Relaxed structures: Hf2FePt3

In Hf2FePt3, every Hf atom was replaced by Ti, Zr or Nb. Each began in the structure of Hf2FePt3, and the atoms and the lattice relaxed within its symmetry.

Nb2FePt3 (R-3m), held on the lattice of Hf2FePt3, spin-polarized, relaxed in PBEsol (VASP):
{"group": "R-3m", "cell": {"a": 5.243, "c": 12.174}, "sites": [["Fe", "3b", 0, 0, 0.5], ["Nb", "6c", 0, 0, 0.1239], ["Pt", "9e", 0, 0.5, 0]]}
